Relaxed structures: Ta2Nb2C2TeS

A uniaxial stress strained Ta2Nb2C2TeS along [010]. Positive strain is tensile. Indices refer to the conventional cell of the ordered crystal (Pmm2). The atoms and the rest of the lattice relaxed, so that the only stress is the imposed one.

Ta2Nb2C2TeS (Pmm2), relaxed in PBE (GPAW):
{"group": "Pmm2", "cell": {"a": 3.108, "b": 3.235, "c": 11.883}, "sites": [["C", "1b", 0, 0.5, 0.599], ["C", "1c", 0.5, 0, 0.0663], ["Nb", "1a", 0, 0, 0.2034], ["Nb", "1d", 0.5, 0.5, 0.7453], ["S", "1a", 0, 0, 0.8364], ["Ta", "1b", 0, 0.5, 0.0009], ["Ta", "1c", 0.5, 0, 0.5436], ["Te", "1d", 0.5, 0.5, 0.3411]]}

Ta2Nb2C2TeS (Pmm2), +1% uniaxial strain along [010], relaxed in PBE (GPAW):
{"group": "Pmm2", "cell": {"a": 3.104, "b": 3.268, "c": 11.82}, "sites": [["C", "1b", 0, 0.5, 0.5986], ["C", "1c", 0.5, 0, 0.0666], ["Nb", "1a", 0, 0, 0.2041], ["Nb", "1d", 0.5, 0.5, 0.7454], ["S", "1a", 0, 0, 0.8363], ["Ta", "1b", 0, 0.5, 0.0012], ["Ta", "1c", 0.5, 0, 0.5431], ["Te", "1d", 0.5, 0.5, 0.3407]]}

Ta2Nb2C2TeS (Pmm2), +2% uniaxial strain along [010], relaxed in PBE (GPAW):
{"group": "Pmm2", "cell": {"a": 3.101, "b": 3.3, "c": 11.759}, "sites": [["C", "1b", 0, 0.5, 0.5983], ["C", "1c", 0.5, 0, 0.0669], ["Nb", "1a", 0, 0, 0.2049], ["Nb", "1d", 0.5, 0.5, 0.7454], ["S", "1a", 0, 0, 0.8361], ["Ta", "1b", 0, 0.5, 0.0015], ["Ta", "1c", 0.5, 0, 0.5426], ["Te", "1d", 0.5, 0.5, 0.3403]]}

Ta2Nb2C2TeS (Pmm2), +3% uniaxial strain along [010], relaxed in PBE (GPAW):
{"group": "Pmm2", "cell": {"a": 3.1, "b": 3.332, "c": 11.691}, "sites": [["C", "1b", 0, 0.5, 0.5979], ["C", "1c", 0.5, 0, 0.0673], ["Nb", "1a", 0, 0, 0.2061], ["Nb", "1d", 0.5, 0.5, 0.7453], ["S", "1a", 0, 0, 0.8359], ["Ta", "1b", 0, 0.5, 0.0018], ["Ta", "1c", 0.5, 0, 0.5417], ["Te", "1d", 0.5, 0.5, 0.3399]]}

Ta2Nb2C2TeS (Pmm2), +3% uniaxial strain along [010], other dimensions held, relaxed in PBE (GPAW):
{"group": "Pmm2", "cell": {"a": 3.109, "b": 3.332, "c": 11.879}, "sites": [["C", "1b", 0, 0.5, 0.5993], ["C", "1c", 0.5, 0, 0.0664], ["Nb", "1a", 0, 0, 0.2029], ["Nb", "1d", 0.5, 0.5, 0.7455], ["S", "1a", 0, 0, 0.8362], ["Ta", "1b", 0, 0.5, 0.0011], ["Ta", "1c", 0.5, 0, 0.5448], ["Te", "1d", 0.5, 0.5, 0.3397]]}
